Crystal record: TiPt3Se8 (P2/m)

The starting structure is that of PtSe2 (P-3m1), with 1/4 of the Pt replaced by Ti in one ordered arrangement.

VASP relaxed the cell in r2SCAN+D3(BJ), with PBE PAW potentials (Ti_sv, Se, Pt), a 450 eV cutoff, Gaussian smearing of 0.1 eV. A copy was also relaxed with rev-vdW-DF2 (VASP).

Computing times, on virtual CPUs of a shared Intel Xeon server
Method | k-points | One run
r2SCAN+D3(BJ) (VASP) | 5×8×3 | not given
r2SCAN+D3(BJ) (GPAW) | 5×8×3 | 3.8 min on 8 CPUs
rev-vdW-DF2 (VASP) | 5×8×3 | not given
r2SCAN+rVV10 (VASP) | 5×8×3 | not given
r2SCAN-L (VASP) | 5×8×3 | not given
One run is the wall time to compute the 12-atom cell from scratch, at fixed geometry with those k-points, plus any analysis of its bands, orbitals and charges, which differs between methods.

A machine-learned potential finds that this structure, once disturbed, distorts and gains at least 6 meV per atom. The density of states is a broadened average over interpolated bands, and can be 20% or more from the value at the Fermi level itself.

The crystal is monoclinic, P2/m (No. 10), with a = 6.341 Å, b = 3.687 Å, c = 11.094 Å, β = 90.5°. Its sites are Ti 1h (1/2, 1/2, 1/2); Se 2n (0.162, 1/2, 0.6263), 2n (0.167, 1/2, 0.1194), 2m (0.330, 0, 0.3693), 2m (0.668, 0, 0.1197); Pt 1a (0, 0, 0), 1c (0, 0, 1/2), 1e (1/2, 1/2, 0).

Method | Formation energy (eV/atom) | Volume per atom (Å³) | Density of states within 0.4 eV of E_F (states/eV per atom)
r2SCAN+D3(BJ) | −0.614 | 21.61 | 0.26
rev-vdW-DF2 | −0.520 | 21.27 | 0.35

It has no band gap in r2SCAN+D3(BJ), and the states at the Fermi level are mainly Ti d and Se p. The tight-binding model GFN1-xTB has no result, as it relaxes the crystal to another structure.